Magnetic moments of CaMnGe2O6 (C2/c)

The starting structure is Materials Project mp-1043484.

Method
VASP relaxed the atoms and the lattice in PBE+U, with PBE PAW potentials (O, Ca_pv, Mn_pv, Ge_d), a 520 eV cutoff, Gaussian smearing of 0.05 eV, U = 3.9 eV on Mn d and 3×3×4 k-points along the computed cell's own vectors. r2SCAN was run once at that geometry, with no U, from the same starting spins. The spins are collinear and spin–orbit coupling is left out, so no moment has an orbital part. An atom's moment is the part within a sphere round it, so the atoms' moments needn't add up to the cell's. In a test, such moments on V to Ni lay typically 0.2 to 0.4 μB from measured ordered moments. In a test, a search of spin orders like the one below ended with antiparallel spins for three in four known antiferromagnets, and with parallel ones for seven in eight ferromagnets.

Computing times, on virtual CPUs of a shared server
Method | k-points | Work | Runs | Total CPU time
PBE+U (VASP) | 3×3×4 | 1 cell of 20 atoms, relaxed | 6 | 62 min
r2SCAN (VASP) | 3×3×4 | 1 cell of 20 atoms, fixed geometry | 1 | 27 min
A total includes any relaxation, mostly from another method's geometry, and further runs for band edges, spin states, other properties or references, whose cells and meshes can differ.

The PBE+U formation energy is against the pure elements, each relaxed by the same method but with no U on Mn. It includes the fitted corrections of Wang et al. (2021) that the Materials Project uses: −0.687 eV for each O and −1.668 eV for each Mn. In a test on known compounds, such values lay typically 0.05 eV per atom from measured enthalpies, and over 0.18 in one case of ten. It doesn't show whether the crystal is stable against other compounds.

Structure
The crystal is monoclinic (C2/c). Its 20-atom cell in extended XYZ format, in Å:
20
Lattice="5.1982 -4.636 0.0187 5.1982 4.636 0.0187 -1.3571 0 5.3546" pbc="T T T"
O 6.657 -0.334 0.162
O 3.061 -0.334 2.552
O 2.383 0.334 5.23
O 5.978 0.334 2.84
O 5.692 -2.351 3.485
O 2.669 -2.351 4.585
O 3.348 2.351 1.907
O 6.37 2.351 0.807
O 8.736 0.889 1.95
O 0.982 0.889 0.765
O 0.304 -0.889 3.442
O 8.057 -0.889 4.627
Ca 4.859 -1.816 1.357
Ca 4.18 1.816 4.035
Mn 4.18 -3.781 4.035
Mn 4.859 3.781 1.357
Ge 7.051 0.904 1.475
Ge 2.667 0.904 1.24
Ge 1.988 -0.904 3.917
Ge 6.373 -0.904 4.152

Spin moments in μB, in the same order of atoms:
PBE+U: 0.00 0.00 0.00 0.00 0.02 0.02 −0.02 −0.02 0.00 0.00 0.00 0.00 0.00 0.00 4.62 −4.62 −0.01 −0.01 0.01 0.01
r2SCAN: 0.00 0.00 0.00 0.00 0.02 0.02 −0.02 −0.02 0.00 0.00 0.00 0.00 0.00 0.00 4.54 −4.54 −0.01 −0.01 0.01 0.01

Results
Property | Method and value
Net spin moment of the 20-atom cell | PBE+U gives 0.00 μB, r2SCAN gives 0.00 μB
Formation energy | PBE+U gives −2.449 eV/atom
Volume | PBE+U gives 12.92 Å³ per atom

In PBE+U the state given has antiparallel spins that cancel, and a gap at the computed k-points. Its spins started with sizes of 5 μB on Mn. The crystal was first relaxed from a start with parallel spins, and one other pattern of signs was then tried at that geometry. That lay 10 meV per atom of Mn below the first state, so it was relaxed in its turn and is the one given. The first had parallel spins, with a net moment of 10.00 μB for this cell. So small a difference leaves the true order open. The relaxation kept the symmetry of the atoms and their starting spins. Any distortions of under 0.02 Å were then averaged out.

Experiment
The measured ordered moment of Mn is 4.17 μB at 2 K (Ding et al., 2016; it includes the orbital moment), while PBE+U gives 4.62 μB.